Relaxed structures: Sb2SeTe2

The amount of As in a sheet of Sb2SeTe2 was varied, by putting it in place of one Te atom (6-fold site) in cells of 35, 20 and 10 atoms. In each cell the atoms and the in-plane lattice relaxed.

As substituting for Te (6-fold site) in a sheet of Sb2SeTe2, 7.14% As, relaxed in PBEsol (VASP):
35
Lattice="8.2773 7.1683 0 -10.3466 3.5842 0 0 0 20.2452" pbc="T T F"
Te -4.065 2.34 6.545
Te 0.002 2.345 6.54
Te -6.288 5.934 6.545
Te 2.069 5.974 6.489
Te 6.246 5.998 6.54
Te -2.064 6.063 6.545
Te -0.04 9.578 6.54
Sb -4.139 4.779 8.167
Sb -0.017 4.771 8.221
Sb 4.154 4.768 8.221
Sb 2.071 8.382 8.221
Sb -1.972 1.136 8.423
Sb -8.377 4.724 8.423
Sb -2.067 8.477 8.423
As 0 0 10.238
Te -6.187 3.591 10.26
Te -2.086 3.599 10.26
Te 2.079 3.602 10.262
Te -4.143 7.146 10.26
Te 0.011 7.152 10.262
Te 4.119 7.167 10.262
Sb 0.001 2.288 12.145
Sb 6.295 6.025 12.145
Sb -0.088 9.608 12.145
Sb -4.154 2.38 12.312
Sb -6.208 5.992 12.312
Sb -2.054 5.965 12.312
Sb 2.069 5.974 12.335
Se -2.053 1.187 13.692
Se 0.005 4.703 13.695
Se -8.292 4.769 13.692
Se 4.202 4.821 13.695
Se -2.071 8.381 13.692
Se 2.001 8.397 13.695
Se -4.139 4.779 13.756

As substituting for Te (6-fold site) in a sheet of Sb2SeTe2, 12.5% As, relaxed in PBEsol (VASP):
20
Lattice="8.2262 0.0063 0 -4.1076 7.1272 0 0 0 20.2452" pbc="T T F"
Te -0.059 2.347 6.549
Te -2.102 5.967 6.511
Te 2.055 6.008 6.549
Te 4.114 2.379 6.686
Sb -0.018 4.764 8.213
Sb 1.987 1.172 8.34
Sb 4.096 4.824 8.34
Sb 6.284 1.126 8.516
Te 4.063 0.006 10.282
As 8.219 0.009 10.268
Te 2.035 3.579 10.265
Te 6.143 3.609 10.282
Sb -0.01 2.255 12.133
Sb 2.159 6.012 12.133
Sb 4.1 2.387 12.288
Sb -2.065 5.946 12.309
Se -0.032 4.772 13.629
Se 6.174 1.189 13.723
Se 2.013 1.217 13.75
Se 4.069 4.779 13.75

As substituting for Te (6-fold site) in a sheet of Sb2SeTe2, 25% As, relaxed in PBEsol (VASP):
10
Lattice="0 7.1827 0 -4.0255 0 0 0 0 20.2452" pbc="T T F"
Te -2.013 6.163 6.522
Te 0 2.385 6.676
Sb 0 4.831 8.2
Sb -2.013 1.106 8.598
As 0 0.009 10.232
Te -2.013 3.661 10.234
Sb 0 2.187 12.062
Sb -2.013 5.984 12.229
Se 0 4.837 13.646
Se -2.013 1.161 13.678
